Relaxed structures from a DFT study of interstitial Mn in InP (F-43m)

They can include metastable forms and reference structures, such as a clean host or a free molecule. Learned potentials proposed many of the starting structures, and made any amorphous part.

A periodic cell (In27MnP27, atomic moments summing to 3.1 μB), relaxed in r2SCAN+rVV10:
55
Lattice="-8.8286 0 8.8286 0 8.8286 8.8286 -8.8286 8.8286 0" pbc="T T T"
In -5.968 5.927 0.102
In -2.931 0.121 2.911
In -8.855 5.923 2.935
In -5.91 8.849 2.938
In -5.903 2.949 2.966
P -4.428 4.432 4.417
P -7.367 7.368 4.414
P -10.272 10.368 4.419
In -11.674 5.914 5.835
In -8.804 2.943 5.894
In -2.969 2.951 5.884
In -5.89 5.911 5.889
In -14.694 8.8 5.899
In -8.847 8.846 5.868
In -5.901 11.677 5.884
In -0.117 5.919 5.953
P -7.351 4.431 7.362
P -10.291 7.373 7.361
P -4.415 7.369 7.366
P -13.25 10.292 7.352
P -7.38 10.285 7.373
P -10.338 13.22 7.387
In -8.864 0.119 8.849
In -5.881 2.949 8.815
In -11.846 3.079 8.775
In -8.825 5.906 8.834
In -2.937 5.919 8.846
In -11.784 8.835 8.822
In -5.88 8.843 8.838
In -8.842 11.771 8.837
P -10.314 4.454 10.296
P -13.256 7.378 10.31
P -7.354 7.371 10.304
P -10.3 10.281 10.31
P -16.184 10.366 10.332
P -4.436 10.368 10.266
P -13.217 13.221 10.283
P -7.395 13.227 10.333
P -10.307 16.236 10.3
In -5.818 5.917 11.686
In -8.791 3.076 11.81
In -11.786 5.909 11.773
In -8.815 8.837 11.793
In -11.765 11.772 11.776
P -10.318 7.378 13.244
P -13.238 10.29 13.233
P -10.27 13.22 13.231
P -13.156 16.175 13.169
P -7.336 10.279 13.273
P -16.089 13.367 13.358
In -11.771 8.85 14.732
Mn -14.722 14.875 14.73
P -13.381 13.383 16.065
P -10.347 10.373 16.182
P -16.28 16.177 16.259

A periodic cell (In64MnP64, charge +1, atomic moments summing to 3.7 μB), relaxed in r2SCAN+rVV10:
129
Lattice="-11.7714 0 11.7714 0 11.7714 11.7714 -11.7714 11.7714 0" pbc="T T T"
In -0.028 0.026 0.026
In -2.952 2.951 0.003
In -8.834 8.842 0.112
In -2.944 0.009 2.942
In -0.006 2.949 2.948
In -5.882 2.951 2.934
In -2.945 5.884 2.94
In -8.823 5.872 2.954
In -11.776 8.828 2.955
In -5.875 8.821 2.959
In -8.834 11.773 2.954
P -4.414 4.413 4.412
P -7.357 7.351 4.415
P -10.298 10.293 4.415
P -13.239 13.239 4.418
In -5.861 0.026 5.857
In -2.937 2.949 5.88
In -8.824 2.954 5.88
In -11.769 5.885 5.887
In -5.885 5.883 5.885
In -14.7 8.827 5.879
In -8.828 8.823 5.888
In -2.958 8.821 5.877
In -11.771 11.765 5.885
In -5.89 11.766 5.889
In -8.835 14.691 5.873
P -7.357 4.413 7.358
P -10.3 7.352 7.357
P -4.415 7.351 7.358
P -13.241 10.293 7.358
P -7.357 10.292 7.358
P -16.181 13.243 7.363
P -10.299 13.232 7.357
P -13.232 16.191 7.361
In -8.831 0.083 8.826
In -11.777 2.954 8.833
In -5.879 2.954 8.825
In -14.702 5.872 8.834
In -8.828 5.886 8.829
In -2.952 5.875 8.824
In -17.541 8.84 8.823
In -11.768 8.823 8.829
In -5.888 8.823 8.828
In -0.097 8.841 8.828
In -14.702 11.772 8.822
In -8.828 11.762 8.829
In -2.953 11.771 8.835
In -11.783 14.691 8.821
In -5.87 14.69 8.836
In -8.829 17.484 8.826
P -10.298 4.413 10.3
P -13.241 7.352 10.3
P -7.356 7.352 10.301
P -16.162 10.313 10.322
P -10.299 10.292 10.3
P -4.415 10.293 10.299
P -13.245 13.234 10.302
P -7.356 13.232 10.3
P -19.115 13.255 10.313
P -10.325 16.14 10.327
P -16.184 16.181 10.304
P -13.256 19.11 10.311
In -8.831 2.954 11.777
In -17.661 5.907 11.77
In -11.771 5.883 11.772
In -5.887 5.884 11.77
In -14.696 8.822 11.783
In -8.828 8.823 11.769
In -2.954 8.827 11.776
In -17.651 11.777 11.776
In -11.767 11.766 11.766
In -5.885 11.764 11.771
In -14.712 14.71 11.77
In -8.821 14.69 11.786
In -11.775 17.649 11.775
P -13.244 4.414 13.242
P -16.185 7.364 13.243
P -10.298 7.351 13.243
P -13.237 10.303 13.241
P -7.357 10.293 13.242
P -22.064 13.244 13.247
P -16.18 13.242 13.247
P -10.302 13.231 13.246
P -4.418 13.24 13.239
P -19.123 16.181 13.245
P -13.243 16.177 13.245
P -7.362 16.192 13.231
P -16.183 19.119 13.245
P -13.244 22.06 13.245
P -19.107 10.313 13.265
P -10.313 19.108 13.262
In -8.832 5.875 14.705
In -11.779 8.821 14.699
In -5.88 8.827 14.703
In -14.714 11.764 14.714
In -8.822 11.772 14.704
In -17.657 14.709 14.715
In -11.769 14.709 14.713
In -14.713 17.651 14.715
P -13.247 7.364 16.181
P -16.187 10.303 16.19
P -10.318 10.312 16.168
P -19.125 13.234 16.183
P -13.247 13.243 16.18
P -7.364 13.246 16.18
P -22.067 16.19 16.196
P -16.182 16.177 16.184
P -10.304 16.181 16.186
P -19.117 19.111 16.172
P -13.242 19.12 16.184
P -16.183 22.06 16.184
In -11.779 5.899 17.648
In -8.828 8.841 17.561
In -11.778 11.778 17.65
In -14.714 14.709 17.659
In -17.652 17.649 17.652
P -13.26 10.312 19.109
P -16.182 13.231 19.125
P -10.314 13.255 19.114
P -19.1 16.139 19.102
P -13.241 16.181 19.124
P -16.164 19.106 19.114
P -19.125 22.053 19.141
P -22.014 19.124 19.187
Mn -20.591 20.576 20.609
P -19.193 19.146 22.003
P -13.248 13.245 22.065
P -16.198 16.193 22.067
P -22.063 22.055 22.072

A periodic cell (In64MnP64, charge +1, atomic moments summing to 3.8 μB), relaxed in r2SCAN+rVV10:
129
Lattice="-11.7714 0 11.7714 0 11.7714 11.7714 -11.7714 11.7714 0" pbc="T T T"
In -0.028 0.027 0.025
In -2.952 2.949 0.004
In -8.836 8.839 0.121
In -2.943 0.003 2.942
In -5.881 2.95 2.933
In -0.004 2.947 2.949
In -2.946 5.881 2.939
In -8.825 5.872 2.959
In -11.777 8.828 2.958
In -5.878 8.823 2.964
In -8.835 11.771 2.957
P -4.415 4.413 4.414
P -7.358 7.352 4.418
P -10.299 10.292 4.418
P -13.24 13.238 4.416
In -5.859 0.027 5.857
In -2.937 2.947 5.88
In -8.823 2.956 5.881
In -11.768 5.885 5.888
In -5.886 5.883 5.886
In -0.015 5.885 5.87
In -14.697 8.828 5.879
In -8.828 8.823 5.891
In -2.962 8.822 5.881
In -11.771 11.764 5.886
In -5.89 11.766 5.891
In -8.834 14.688 5.875
P -7.357 4.416 7.359
P -10.299 7.352 7.357
P -4.418 7.352 7.359
P -13.237 10.292 7.358
P -7.357 10.293 7.358
P -16.182 13.245 7.365
P -10.299 13.231 7.357
P -13.235 16.189 7.365
In -8.833 0.089 8.825
In -11.775 2.956 8.834
In -5.88 2.955 8.825
In -14.697 5.872 8.832
In -8.828 5.887 8.829
In -2.956 5.876 8.826
In -17.536 8.838 8.82
In -11.765 8.823 8.829
In -5.89 8.823 8.829
In -0.1 8.839 8.828
In -14.699 11.771 8.821
In -8.828 11.76 8.829
In -2.956 11.77 8.836
In -11.781 14.689 8.822
In -5.872 14.688 8.834
In -8.832 17.491 8.826
P -10.298 4.416 10.3
P -13.238 7.352 10.299
P -7.356 7.352 10.3
P -16.161 10.315 10.321
P -10.298 10.293 10.299
P -4.417 10.291 10.3
P -13.246 13.234 10.305
P -7.357 13.231 10.3
P -19.116 13.258 10.311
P -10.325 16.141 10.327
P -16.184 16.181 10.306
P -13.259 19.111 10.312
In -8.832 2.955 11.776
In -17.654 5.896 11.773
In -11.77 5.882 11.771
In -5.887 5.884 11.769
In -14.692 8.823 11.779
In -8.828 8.823 11.766
In -2.956 8.826 11.777
In -17.653 11.777 11.775
In -11.765 11.766 11.766
In -5.885 11.764 11.771
In -14.712 14.71 11.772
In -8.822 14.688 11.784
In -11.776 17.65 11.775
P -13.243 4.413 13.242
P -16.187 7.37 13.241
P -10.297 7.352 13.239
P -13.239 10.307 13.243
P -7.356 10.291 13.239
P -22.064 13.244 13.246
P -16.183 13.241 13.244
P -10.304 13.233 13.248
P -4.416 13.239 13.241
P -19.121 16.181 13.244
P -13.242 16.179 13.242
P -7.365 16.193 13.232
P -16.184 19.117 13.244
P -13.243 22.06 13.243
P -19.107 10.315 13.267
P -10.317 19.105 13.267
In -8.831 5.876 14.701
In -11.775 8.822 14.695
In -5.88 8.826 14.7
In -14.714 11.77 14.714
In -8.82 11.769 14.7
In -17.654 14.71 14.715
In -11.772 14.71 14.713
In -14.713 17.648 14.714
P -13.247 7.37 16.181
P -16.185 10.307 16.189
P -10.318 10.313 16.166
P -19.122 13.235 16.182
P -13.244 13.241 16.184
P -7.365 13.247 16.179
P -22.063 16.19 16.194
P -16.184 16.18 16.185
P -10.307 16.179 16.187
P -19.115 19.111 16.169
P -13.243 19.116 16.184
P -16.185 22.059 16.186
In -8.828 8.839 17.557
In -11.775 11.776 17.653
In -14.714 14.71 17.656
In -17.652 17.65 17.652
P -13.262 10.312 19.11
P -16.18 13.233 19.123
P -10.314 13.261 19.113
P -19.102 16.142 19.103
P -13.241 16.18 19.122
P -16.16 19.106 19.11
P -19.128 22.054 19.143
P -22.025 19.126 19.174
Mn -20.593 20.573 20.607
P -19.184 19.152 22.016
P -13.249 13.247 22.063
P -16.195 16.192 22.063
P -22.056 22.052 22.072

A periodic cell (In64MnP64, charge +2, atomic moments summing to 4.4 μB), relaxed in r2SCAN+rVV10:
129
Lattice="-11.7714 0 11.7714 0 11.7714 11.7714 -11.7714 11.7714 0" pbc="T T T"
In -0.032 0.034 0.031
In -2.944 2.942 0.01
In -5.857 5.858 0.029
In -8.829 8.831 0.15
In -2.943 0.008 2.943
In -5.875 2.942 2.942
In -0.01 2.942 2.944
In -2.943 5.872 2.943
In -8.821 5.876 2.964
In -11.779 8.833 2.964
In -5.877 8.819 2.967
In -8.835 11.778 2.966
P -4.417 4.413 4.419
P -7.358 7.355 4.42
P -10.299 10.296 4.42
P -13.24 13.237 4.418
In -5.855 0.034 5.854
In -2.942 2.941 5.877
In -8.823 2.966 5.876
In -11.768 5.89 5.889
In -5.888 5.885 5.888
In -0.03 5.858 5.856
In -14.694 8.833 5.879
In -8.829 8.826 5.892
In -2.966 8.82 5.876
In -11.77 11.767 5.888
In -5.892 11.766 5.891
In -8.836 14.691 5.879
P -7.358 4.416 7.359
P -10.3 7.354 7.359
P -4.418 7.355 7.358
P -13.239 10.296 7.36
P -7.358 10.295 7.359
P -16.185 13.241 7.371
P -10.299 13.234 7.359
P -13.241 16.184 7.368
In -8.829 0.154 8.828
In -11.781 2.965 8.834
In -5.876 2.965 8.824
In -14.694 5.876 8.836
In -8.829 5.89 8.829
In -2.963 5.876 8.822
In -17.508 8.831 8.829
In -11.766 8.826 8.829
In -5.892 8.826 8.829
In -0.15 8.831 8.828
In -14.692 11.778 8.824
In -8.829 11.763 8.829
In -2.966 11.778 8.834
In -11.779 14.691 8.822
In -5.878 14.691 8.836
In -8.829 17.51 8.828
P -10.299 4.416 10.3
P -13.239 7.354 10.3
P -7.358 7.354 10.3
P -16.156 10.321 10.328
P -10.299 10.295 10.3
P -4.418 10.296 10.299
P -13.241 13.241 10.306
P -7.358 13.234 10.3
P -19.103 13.27 10.326
P -16.184 16.185 10.307
P -10.321 16.154 10.323
P -13.269 19.103 10.322
In -8.834 2.965 11.781
In -11.77 5.885 11.77
In -5.889 5.89 11.768
In -14.691 8.82 11.781
In -8.829 8.826 11.766
In -2.964 8.834 11.779
In -17.645 11.782 11.785
In -11.766 11.766 11.766
In -5.887 11.767 11.77
In -14.713 14.714 11.771
In -8.82 14.691 11.779
In -11.779 17.647 11.78
P -13.24 4.413 13.24
P -16.185 7.364 13.244
P -10.3 7.355 13.239
P -13.242 10.305 13.242
P -7.358 10.296 13.239
P -22.059 13.241 13.245
P -16.18 13.249 13.25
P -10.306 13.241 13.241
P -4.417 13.236 13.24
P -19.122 16.185 13.244
P -13.247 16.181 13.247
P -7.366 16.183 13.242
P -16.185 19.123 13.243
P -13.241 22.058 13.242
P -19.102 10.321 13.274
P -10.321 19.103 13.271
In -8.836 5.876 14.694
In -11.781 8.82 14.691
In -5.878 8.834 14.693
In -14.715 11.77 14.714
In -8.823 11.778 14.691
In -17.659 14.715 14.716
In -11.771 14.715 14.712
In -14.715 17.658 14.714
P -13.244 7.365 16.185
P -16.187 10.305 16.187
P -10.327 10.322 16.156
P -19.124 13.241 16.188
P -13.25 13.249 16.179
P -7.37 13.241 16.184
P -22.062 16.184 16.188
P -16.182 16.181 16.182
P -10.306 16.185 16.185
P -19.107 19.103 16.159
P -13.243 19.122 16.186
P -16.187 22.059 16.188
In -8.829 8.831 17.507
In -11.785 11.783 17.644
In -17.65 17.647 17.649
In -14.717 14.715 17.658
P -13.273 10.322 19.101
P -16.188 13.241 19.123
P -10.326 13.27 19.102
P -19.106 16.154 19.107
P -13.244 16.185 19.123
P -16.158 19.102 19.108
P -22.044 19.154 19.156
P -19.154 22.045 19.155
Mn -20.601 20.61 20.6
P -19.156 19.154 22.045
P -22.046 22.045 22.046
P -13.244 13.241 22.059
P -16.187 16.184 22.063

A periodic cell (In27MnP27, charge +2, net moment 5 μB), relaxed in HSE06:
55
Lattice="-8.8286 0 8.8286 0 8.8286 8.8286 -8.8286 8.8286 0" pbc="T T T"
In -0.039 0.044 0.039
In -2.913 2.915 0.034
In -5.888 5.89 0.138
In -2.908 0.045 2.908
In -0.035 2.915 2.912
In -5.881 2.954 2.955
In -8.822 5.893 2.955
In -2.957 5.876 2.958
In -5.896 8.814 2.959
P -4.418 4.409 4.422
P -7.355 7.345 4.423
P -10.296 10.297 4.438
In -5.888 0.141 5.888
In -8.821 2.954 5.894
In -2.953 2.954 5.883
In -11.637 5.89 5.888
In -5.887 5.882 5.888
In -0.137 5.89 5.888
In -8.818 8.815 5.881
In -2.958 8.815 5.896
In -5.888 11.636 5.888
P -7.354 4.41 7.357
P -4.419 7.345 7.357
P -10.28 7.374 7.384
P -13.221 10.316 7.384
P -7.376 10.274 7.379
P -10.318 13.221 7.38
In -5.893 2.954 8.822
In -8.818 5.875 8.819
In -2.953 5.893 8.822
In -11.766 8.835 8.839
In -5.878 8.815 8.818
In -8.832 11.769 8.834
P -10.302 4.431 10.303
P -13.221 7.373 10.325
P -7.381 7.375 10.281
P -16.166 10.296 10.308
P -10.302 10.303 10.303
P -4.435 10.297 10.299
P -13.226 13.221 10.285
P -7.376 13.221 10.322
P -10.3 16.167 10.303
In -5.887 5.891 11.639
In -8.839 8.837 11.765
In -11.772 11.769 11.772
P -10.322 7.375 13.222
P -13.226 10.274 13.228
P -7.382 10.316 13.223
P -10.283 13.22 13.228
P -16.165 13.254 13.268
P -13.258 16.164 13.263
Mn -14.716 14.729 14.716
P -10.305 10.296 16.168
P -13.265 13.255 16.168
P -16.171 16.164 16.174

A periodic cell (In27MnP27, charge +1, net moment 4 μB), relaxed in HSE06:
55
Lattice="-8.8286 0 8.8286 0 8.8286 8.8286 -8.8286 8.8286 0" pbc="T T T"
In -0.037 0.048 0.029
In -5.898 5.9 0.101
In -2.921 0.047 2.911
In -8.829 5.889 2.947
In -5.9 8.817 2.943
In -5.882 2.946 2.953
In -2.948 5.878 2.952
P -4.417 4.411 4.421
P -7.359 7.346 4.417
P -10.29 10.309 4.421
In -5.889 0.075 5.888
In -8.824 2.944 5.895
In -2.948 2.946 5.882
In -11.669 5.899 5.879
In -5.888 5.884 5.888
In -0.087 5.898 5.895
In -8.833 8.819 5.875
In -2.94 8.816 5.901
In -5.888 11.61 5.888
P -7.356 4.41 7.36
P -4.414 7.344 7.361
P -10.285 7.365 7.378
P -13.233 10.306 7.371
P -7.38 10.257 7.385
P -10.312 13.226 7.37
In -5.893 2.946 8.827
In -11.788 2.979 8.822
In -8.823 5.878 8.829
In -2.947 5.887 8.83
In -11.772 8.831 8.832
In -5.874 8.814 8.835
In -8.831 11.77 8.832
P -10.306 4.425 10.298
P -13.227 7.363 10.318
P -7.372 7.362 10.295
P -16.18 10.308 10.314
P -10.3 10.296 10.302
P -4.427 10.313 10.289
P -13.235 13.225 10.294
P -7.369 13.224 10.317
P -10.302 16.177 10.303
In -5.88 5.899 11.691
In -8.835 2.971 11.766
In -8.833 8.831 11.773
In -11.772 11.768 11.772
P -10.311 7.362 13.233
P -13.22 10.257 13.223
P -7.369 10.304 13.235
P -10.286 13.222 13.235
P -16.123 13.239 13.313
P -13.23 16.176 13.252
Mn -14.709 14.707 14.725
P -13.319 13.268 16.107
P -10.318 10.314 16.181
P -16.188 16.177 16.199

A periodic cell (In27MnP27, net moment 3 μB), relaxed in HSE06:
55
Lattice="-8.8286 0 8.8286 0 8.8286 8.8286 -8.8286 8.8286 0" pbc="T T T"
In -2.925 0.102 2.923
In -5.896 2.95 2.95
In -8.84 5.91 2.934
In -2.949 5.885 2.946
In -5.895 8.811 2.929
P -4.419 4.411 4.421
P -7.36 7.353 4.416
P -10.27 10.341 4.433
In -11.717 5.888 5.837
In -5.884 0.036 5.888
In -8.825 2.95 5.881
In -2.949 2.95 5.896
In -5.888 5.889 5.89
In -8.845 8.813 5.881
In -2.928 8.806 5.896
In -5.891 11.571 5.888
In -8.889 14.703 5.945
P -7.354 4.41 7.359
P -10.306 7.34 7.358
P -4.411 7.349 7.366
P -7.388 10.237 7.398
P -13.236 10.297 7.369
P -10.321 13.229 7.397
In -8.85 0.097 8.845
In -5.877 2.952 8.829
In -8.824 5.887 8.831
In -11.777 8.813 8.827
In -8.834 11.762 8.839
In -11.76 14.736 8.847
In -5.88 8.803 8.852
In -5.943 14.715 8.881
P -10.306 4.423 10.296
P -13.25 7.338 10.294
P -7.347 7.329 10.32
P -16.171 10.337 10.329
P -10.297 10.269 10.309
P -4.434 10.339 10.272
P -13.208 13.231 10.289
P -7.388 13.235 10.321
P -10.299 16.23 10.304
In -14.65 14.705 11.734
In -8.808 3.008 11.791
In -8.821 8.805 11.783
In -11.765 11.763 11.773
P -13.211 10.239 13.216
P -7.365 10.296 13.24
P -10.282 13.235 13.217
P -13.205 16.224 13.219
P -10.294 7.333 13.252
P -16.106 13.239 13.341
Mn -14.727 14.595 14.699
P -13.346 13.264 16.084
P -10.333 10.339 16.171
P -16.218 16.215 16.213
In -11.813 11.839 17.622

A periodic cell (In27MnP27, charge -1, net moment 4 μB), relaxed in HSE06:
55
Lattice="-8.8286 0 8.8286 0 8.8286 8.8286 -8.8286 8.8286 0" pbc="T T T"
In -2.854 0.03 2.849
In -8.736 5.87 2.879
P -4.388 4.382 4.393
P -7.335 7.332 4.396
P -10.244 10.296 4.38
In -11.525 5.886 5.791
In -14.659 8.818 5.839
In -5.862 5.862 5.865
In -8.837 8.777 5.867
In -11.747 11.741 5.867
In -8.837 14.667 5.882
In -5.986 11.471 5.974
P -7.33 4.379 7.334
P -4.389 7.333 7.338
P -13.19 10.236 7.331
P -10.256 13.18 7.339
P -10.287 7.357 7.398
P -7.469 10.178 7.482
In -2.872 5.868 8.736
In -8.788 5.864 8.803
In -5.86 8.769 8.843
In -14.661 11.728 8.755
In -5.883 14.675 8.836
In -11.686 8.891 8.912
In -8.941 11.681 8.947
P -13.137 13.186 10.109
P -4.38 10.302 10.243
P -10.237 16.159 10.241
P -10.276 4.394 10.268
P -13.213 7.322 10.259
P -7.371 7.345 10.309
P -16.133 10.279 10.266
P -7.334 13.184 10.261
P -10.471 10.426 10.484
In -5.76 5.859 11.53
In -14.688 8.768 11.734
In -8.899 8.884 11.689
In -17.598 11.774 11.728
In -11.752 5.874 11.753
In -5.865 11.744 11.751
In -12.465 12.446 12.466
P -10.257 7.322 13.216
P -7.323 10.237 13.198
P -10.121 13.211 13.159
P -13.147 16.259 13.184
P -13.287 10.162 13.278
P -16.176 13.174 13.326
Mn -14.092 14.101 14.072
In -11.737 8.774 14.681
In -8.759 11.733 14.659
P -10.271 10.284 16.129
P -13.327 13.205 16.147
P -16.144 16.154 16.141
In -8.783 8.829 17.604
In -11.744 11.784 17.581

A periodic cell (In27MnP27, charge -3, net moment 2 μB), relaxed in HSE06:
55
Lattice="-8.8286 0 8.8286 0 8.8286 8.8286 -8.8286 8.8286 0" pbc="T T T"
In -2.889 0.089 2.866
In -5.894 2.984 2.918
In -8.755 5.953 2.944
P -4.393 4.441 4.391
P -7.316 7.444 4.395
P -10.257 10.37 4.369
In -8.778 2.97 5.829
In -11.593 5.934 5.795
In -14.65 8.816 5.838
In -2.92 2.979 5.881
In -5.865 5.944 5.857
In -8.833 8.868 5.861
In -8.722 14.597 5.914
In -6.899 12.389 6.906
P -7.331 4.451 7.332
P -4.396 7.44 7.312
P -13.196 10.278 7.321
P -10.255 7.391 7.36
P -10.308 13.223 7.399
P -7.617 10.099 7.646
In -5.892 14.485 8.637
In -2.921 5.949 8.738
In -8.752 0.006 8.752
In -5.834 2.958 8.761
In -8.771 5.942 8.849
In -11.785 8.792 8.852
In -5.865 8.818 8.879
In -9.022 11.715 9.057
P -13.144 13.244 10.146
P -10.293 4.431 10.248
P -13.31 7.254 10.191
P -16.135 10.306 10.229
P -4.379 10.392 10.233
P -10.25 16.228 10.246
P -7.411 13.248 10.34
P -7.249 7.301 10.387
P -10.433 10.219 10.475
In -8.762 2.979 11.682
In -11.763 5.927 11.718
In -14.632 8.835 11.689
In -8.802 8.762 11.796
In -14.5 14.609 11.769
In -11.862 11.843 11.869
P -16.113 13.215 13.115
P -7.311 10.279 13.215
P -10.188 13.272 13.166
P -13.122 16.242 13.182
P -10.252 7.272 13.28
P -13.305 10.254 13.266
Mn -13.958 12.433 13.829
In -11.722 8.871 14.626
P -13.029 13.214 15.89
P -10.231 10.301 16.125
P -16.123 16.208 16.132
In -11.728 11.836 17.513

A periodic cell (In27MnP27, charge +5, net moment 4 μB), relaxed in HSE06:
55
Lattice="-8.8286 0 8.8286 0 8.8286 8.8286 -8.8286 8.8286 0" pbc="T T T"
In -0.118 0.122 0.12
In -2.82 2.829 0.086
In -5.885 5.897 0.224
In -2.778 0.135 2.78
In -0.098 2.82 2.813
In -5.871 2.957 2.965
In -8.775 5.865 2.977
In -2.967 5.859 2.97
In -5.867 8.775 2.975
P -4.406 4.394 4.413
P -7.327 7.326 4.418
P -10.267 10.278 4.472
In -5.866 0.213 5.865
In -8.778 2.958 5.874
In -2.962 2.957 5.879
In -11.528 5.889 5.873
In -5.871 5.857 5.877
In -0.221 5.895 5.882
In -8.772 8.771 5.878
In -2.971 8.775 5.869
In -5.884 11.534 5.88
P -7.34 4.398 7.343
P -4.409 7.325 7.333
P -10.257 7.381 7.392
P -13.194 10.305 7.387
P -7.379 10.253 7.387
P -10.308 13.193 7.377
In -5.874 2.959 8.783
In -8.778 5.87 8.782
In -2.969 5.864 8.78
In -11.743 8.833 8.837
In -5.868 8.772 8.777
In -8.826 11.754 8.831
P -10.286 4.461 10.284
P -13.182 7.376 10.323
P -7.386 7.384 10.259
P -16.104 10.276 10.302
P -10.291 10.299 10.292
P -4.462 10.285 10.269
P -13.204 13.191 10.265
P -7.371 13.194 10.316
P -10.278 16.091 10.287
In -5.874 5.888 11.532
In -8.835 8.834 11.741
In -11.754 11.754 11.754
P -10.319 7.378 13.182
P -13.201 10.266 13.206
P -7.382 10.306 13.191
P -10.261 13.189 13.206
P -16.005 13.399 13.413
P -13.409 15.984 13.417
Mn -14.721 14.672 14.731
P -13.41 13.399 16.008
P -16.015 16.019 16.017
P -10.295 10.279 16.105

A periodic cell (In27MnP27, charge -2, net moment 3 μB), relaxed in HSE06:
55
Lattice="-8.8286 0 8.8286 0 8.8286 8.8286 -8.8286 8.8286 0" pbc="T T T"
In -5.857 8.746 2.899
P -4.39 4.389 4.394
P -7.338 7.325 4.394
P -10.277 10.266 4.389
In -11.545 5.828 5.817
In -5.862 0.004 5.858
In -5.867 5.862 5.874
In -8.814 8.796 5.873
In -2.903 8.756 5.858
In -5.864 11.541 5.864
In -11.748 11.743 5.872
P -7.34 4.378 7.346
P -4.388 7.327 7.348
P -13.201 10.248 7.333
P -10.245 13.199 7.317
P -10.277 7.356 7.371
P -7.384 10.246 7.392
In -11.702 14.678 8.741
In -8.819 0.011 8.815
In -14.698 5.884 8.833
In -8.808 5.867 8.815
In -5.869 8.795 8.824
In -14.671 11.724 8.771
In -11.671 8.893 8.885
In -8.885 11.689 8.884
P -13.147 13.18 10.108
P -7.315 13.197 10.246
P -10.277 4.372 10.281
P -13.195 7.338 10.254
P -7.364 7.353 10.289
P -16.146 10.281 10.293
P -4.38 10.265 10.283
P -10.263 16.146 10.272
P -10.425 10.441 10.422
In -5.808 5.817 11.548
In -11.745 5.876 11.746
In -8.888 8.895 11.669
In -5.869 11.743 11.748
In -8.73 14.679 11.706
In -17.604 11.773 11.783
In -11.756 17.598 11.761
In -12.461 12.432 12.466
P -10.256 7.342 13.198
P -13.233 10.097 13.225
P -7.335 10.252 13.201
P -10.107 13.197 13.154
P -16.201 13.263 13.281
P -13.251 16.196 13.255
Mn -14.046 14.021 14.056
In -8.833 5.881 14.692
In -8.772 11.731 14.671
P -10.293 10.288 16.147
P -13.283 13.274 16.204
P -16.176 16.184 16.174
In -11.786 11.78 17.604

A periodic cell (In27MnP27, charge +4, net moment 5 μB), relaxed in HSE06:
55
Lattice="-8.8286 0 8.8286 0 8.8286 8.8286 -8.8286 8.8286 0" pbc="T T T"
In -0.047 0.055 0.045
In -2.915 2.935 0.029
In -5.882 5.892 0.164
In -2.863 0.095 2.845
In -0.052 2.916 2.889
In -5.889 2.961 2.969
In -8.809 5.889 2.968
In -2.967 5.884 2.973
In -5.894 8.821 2.97
P -4.421 4.405 4.426
P -7.347 7.339 4.424
P -10.295 10.297 4.457
In -5.884 0.146 5.877
In -8.817 2.954 5.899
In -2.97 2.958 5.891
In -11.606 5.889 5.888
In -5.888 5.886 5.895
In -0.159 5.89 5.879
In -8.807 8.813 5.884
In -2.958 8.82 5.902
In -5.88 11.623 5.89
P -7.353 4.404 7.356
P -4.417 7.341 7.353
P -10.276 7.374 7.387
P -13.224 10.302 7.389
P -7.374 10.271 7.378
P -10.316 13.21 7.38
In -5.899 2.954 8.818
In -8.814 5.881 8.816
In -2.962 5.888 8.81
In -11.764 8.841 8.847
In -5.879 8.815 8.811
In -8.83 11.77 8.836
P -10.308 4.446 10.302
P -13.215 7.376 10.332
P -7.387 7.379 10.275
P -16.161 10.293 10.314
P -10.298 10.3 10.299
P -4.454 10.308 10.29
P -13.219 13.208 10.281
P -7.377 13.212 10.325
P -10.298 16.14 10.306
In -5.887 5.895 11.598
In -8.845 8.844 11.766
In -11.766 11.771 11.773
P -10.324 7.377 13.218
P -13.215 10.269 13.225
P -7.386 10.307 13.222
P -10.274 13.207 13.227
P -16.119 13.283 13.308
P -13.299 16.093 13.315
Mn -14.744 14.735 14.717
P -13.311 13.298 16.121
P -10.309 10.298 16.169
P -16.149 16.124 16.165

A periodic cell (In27MnP27, charge +3, net moment 4 μB), relaxed in HSE06:
55
Lattice="-8.8286 0 8.8286 0 8.8286 8.8286 -8.8286 8.8286 0" pbc="T T T"
In -2.927 2.934 0.042
In -0.059 0.073 0.059
In -5.903 5.908 0.149
In -2.91 0.073 2.91
In -0.043 2.934 2.926
In -5.895 2.97 2.964
In -8.832 5.905 2.965
In -2.968 5.888 2.969
In -5.906 8.826 2.971
P -4.43 4.414 4.433
P -7.365 7.349 4.434
P -10.304 10.304 4.455
In -5.898 0.164 5.898
In -8.834 2.969 5.902
In -2.962 2.969 5.897
In -11.648 5.906 5.894
In -5.899 5.893 5.901
In -0.149 5.907 5.903
In -8.828 8.827 5.895
In -2.968 8.825 5.907
In -5.897 11.644 5.898
P -7.367 4.413 7.369
P -4.429 7.348 7.368
P -10.293 7.378 7.395
P -13.231 10.323 7.396
P -7.386 10.28 7.39
P -10.326 13.227 7.391
In -5.902 2.969 8.836
In -8.829 5.89 8.83
In -2.962 5.905 8.834
In -5.892 8.826 8.829
In -8.841 11.78 8.844
In -11.776 8.849 8.852
P -10.313 4.439 10.313
P -13.232 7.378 10.335
P -7.392 7.378 10.295
P -16.172 10.304 10.322
P -10.314 10.311 10.314
P -4.453 10.305 10.306
P -13.234 13.227 10.298
P -7.387 13.228 10.329
P -10.311 16.169 10.316
In -5.893 5.907 11.649
In -8.852 8.851 11.774
In -11.784 11.781 11.785
P -10.331 7.379 13.232
P -13.236 10.277 13.239
P -7.394 10.323 13.231
P -10.296 13.227 13.237
P -16.168 13.263 13.287
P -13.271 16.171 13.276
Mn -14.73 14.755 14.725
P -10.319 10.305 16.173
P -13.284 13.265 16.169
P -16.18 16.172 16.182
